Relaxed structures: ZrTi4N5

In ZrTi4N5, every Ti atom was replaced by Hf or W. Each began in the structure of ZrTi4N5, and the atoms and the lattice relaxed within its symmetry.

ZrTi4N5 (I4/m), relaxed in optB88-vdW (SIESTA):
{"group": "I4/m", "cell": {"a": 6.853, "c": 4.354}, "sites": [["N", "2b", 0, 0, 0.5], ["N", "8h", 0.1029, 0.3078, 0], ["Ti", "8h", 0.098, 0.3034, 0.5], ["Zr", "2a", 0, 0, 0]]}

ZrHf4N5 (I4/m), relaxed in optB88-vdW (SIESTA):
{"group": "I4/m", "cell": {"a": 7.208, "c": 4.563}, "sites": [["Hf", "8h", 0.1022, 0.3002, 0.5], ["N", "2b", 0, 0, 0.5], ["N", "8h", 0.1015, 0.3054, 0], ["Zr", "2a", 0, 0, 0]]}

ZrW4N5 (I4/m), unstable to distortion according to a learned potential, relaxed in PBEsol (Quantum ESPRESSO):
{"group": "I4/m", "cell": {"a": 6.908, "c": 4.415}, "sites": [["N", "2b", 0, 0, 0.5], ["N", "8h", 0.1252, 0.2896, 0], ["W", "8h", 0.0863, 0.3331, 0.5], ["Zr", "2a", 0, 0, 0]]}

ZrW4N5 (I4/m), unstable to distortion according to a learned potential, relaxed in optB88-vdW (SIESTA):
{"group": "I4/m", "cell": {"a": 7.01, "c": 4.475}, "sites": [["N", "2b", 0, 0, 0.5], ["N", "8h", 0.1254, 0.2874, 0], ["W", "8h", 0.0837, 0.3337, 0.5], ["Zr", "2a", 0, 0, 0]]}

ZrW4N5 (I4/m), held on the lattice of ZrTi4N5, relaxed in r2SCAN (VASP):
{"group": "I4/m", "cell": {"a": 6.826, "c": 4.337}, "sites": [["N", "2b", 0, 0, 0.5], ["N", "8h", 0.1254, 0.2865, 0], ["W", "8h", 0.0844, 0.3325, 0.5], ["Zr", "2a", 0, 0, 0]]}

ZrW4N5 (I4/m), held on the lattice of ZrTi4N5, relaxed in PBEsol (Quantum ESPRESSO):
{"group": "I4/m", "cell": {"a": 6.768, "c": 4.301}, "sites": [["N", "2b", 0, 0, 0.5], ["N", "8h", 0.1249, 0.2891, 0], ["W", "8h", 0.0872, 0.3307, 0.5], ["Zr", "2a", 0, 0, 0]]}

ZrW4N5 (I4/m), held on the lattice of ZrTi4N5, relaxed in optB88-vdW (SIESTA):
{"group": "I4/m", "cell": {"a": 6.853, "c": 4.354}, "sites": [["N", "2b", 0, 0, 0.5], ["N", "8h", 0.1254, 0.2873, 0], ["W", "8h", 0.0852, 0.3312, 0.5], ["Zr", "2a", 0, 0, 0]]}
